Computed properties of Ti2GaSn3 (R-3m)

Ti2GaSn3 was built from Hf2GaAl3 (R-3m) by replacing Hf by Ti, then replacing Al by Sn.

Method
The geometry is from r2SCAN (our DFT code, 500 eV cutoff) under symmetry constraints. Values from the hybrid HSE06 (our DFT code) and PBEsol (our DFT code) follow a separate relaxation.

Computing times, on virtual CPUs of a shared AMD EPYC server
Method | k-points | One run
r2SCAN (our DFT code) | 8×8×8 | 1.8 min on 1 CPU
PBEsol (our DFT code) | 8×8×8 | 63 s on 1 CPU
r2SCAN+rVV10 (our DFT code) | 8×8×8 | 74 s on 1 CPU
sX-LDA (VASP) | 5×5×5 | not given
HSE06 (our DFT code) | 8×8×8 | 2.5 min on 16 CPUs
One run is the wall time to compute the 6-atom cell from scratch, at fixed geometry with those k-points, plus any analysis of its bands, orbitals and charges, which differs between methods.

The cell's proportions changed by 25% as it relaxed. A machine-learned potential finds that this structure, once disturbed, distorts and gains at least 471 meV per atom. r2SCAN tends to overstate a metal's moments. HSE06 tends to make a metal's bands too wide and its moments too large, so a GGA is often nearer to measurement. The density of states is a broadened average over interpolated bands, and can be 20% or more from the value at the Fermi level itself. The spins were started parallel, and another order may lie lower.

Structure
data_Ti2GaSn3
_symmetry_space_group_name_H-M 'R-3m'
_symmetry_Int_Tables_number 166
_cell_length_a 6.182
_cell_length_b 6.182
_cell_length_c 12.282
_cell_angle_alpha 90
_cell_angle_beta 90
_cell_angle_gamma 120
loop_
_atom_site_label
_atom_site_fract_x
_atom_site_fract_y
_atom_site_fract_z
Sn1 0 0.5 0.5
Ga1 0 0 0
Ti1 0 0 0.3639

Properties
Formation energy (eV/atom): r2SCAN gives 0.333, HSE06 gives 0.315, PBEsol gives 0.274
Spin moment per atom (μB): r2SCAN gives 0.61, HSE06 gives 0.64, PBEsol gives 0.12
Volume per atom (Å³): r2SCAN gives 22.58, HSE06 gives 23.25, PBEsol gives 21.32
Density of states at E_F (states/eV per atom): r2SCAN gives 0.82, HSE06 gives 0.54, PBEsol gives 1.05
Highest phonon at Γ (cm⁻¹): HSE06 gives 246, PBEsol gives 303

It has no band gap in r2SCAN, and the states at the Fermi level are mainly Ti d. It has none in HSE06 either.

Stability
At 0 K, r2SCAN finds it unstable against strain. In r2SCAN it is unstable against its elements.